Cubic NiOs3Al4 from first principles

This crystal was derived from OsAl (Pm-3m) by replacing 25% of the Os by Ni in an ordered pattern.

PBEsol: plane-wave DFT (VASP), gave the structure
PET-OMAD-S: machine-learned potential, relaxed for itself

Computing times, on virtual CPUs of a shared Intel Xeon server
Method | k-points | One run
PBEsol (VASP) | 8×8×8 | 38 s on 1 CPU
rSCAN (VASP) | 8×8×8 | 3.5 min on 1 CPU
PET-OMAD-S | n/a | under 1 s on 1 CPU
One run is the wall time to compute the 8-atom cell from scratch, at fixed geometry with those k-points, plus any analysis of its bands, orbitals and charges, which differs between methods.

The properties listed below are for a state with no moment on Ni. The thermal expansion is from quasi-harmonic theory to first order, for the perfect crystal. Against 85 measured crystals, PBEsol's mean coefficient was typically 8% off in insulators and 12% in metals, mostly too low, and one time in ten a quarter off or more. The phonons were computed in supercells, with k-meshes of their own and a smearing of 0.3 eV. The learned potential's expansion is only a rough guide: typically 10% off PBEsol's, and at times a third or more. A metal's electrons add a small part, which the learned potential leaves out. The heat capacity is that of harmonic phonons and any free electrons at the static lattice, with the work of expansion. Against 97 measured crystals, PBEsol's heat capacity was typically 1.5% off, and one time in ten 5% or more.

The crystal is cubic (Im-3m). Its primitive cell in extended XYZ format, in Å:
8
Lattice="2.9711 2.9711 2.9711 -2.9711 2.9711 -2.9711 -2.9711 -2.9711 2.9711" pbc="T T T"
Al 0 0 0
Al -2.971 0 0
Al 0 0 2.971
Al 0 2.971 0
Ni 1.486 1.486 1.486
Os -1.486 1.486 1.486
Os -1.486 -1.486 1.486
Os -1.486 1.486 -1.486

At 0 K, PBEsol finds no imaginary vibration at the zone centre. Its PBEsol energy of mixing from OsAl and NiAl in the Pm-3m structure is −4 meV/atom.

Property | PBEsol | PET-OMAD-S
Formation energy (eV/atom) | −0.457 | n/a
Volume per atom (Å³) | 13.11 | 13.07
Mean linear thermal expansion coefficient at 300 K (10⁻⁶/K) | 7.73 | 7.78
Heat capacity at constant pressure at 300 K (J/(K·mol of atoms)) | 22.9 | 22.4

It has no band gap in PBEsol, and the states at the Fermi level are mainly Os d.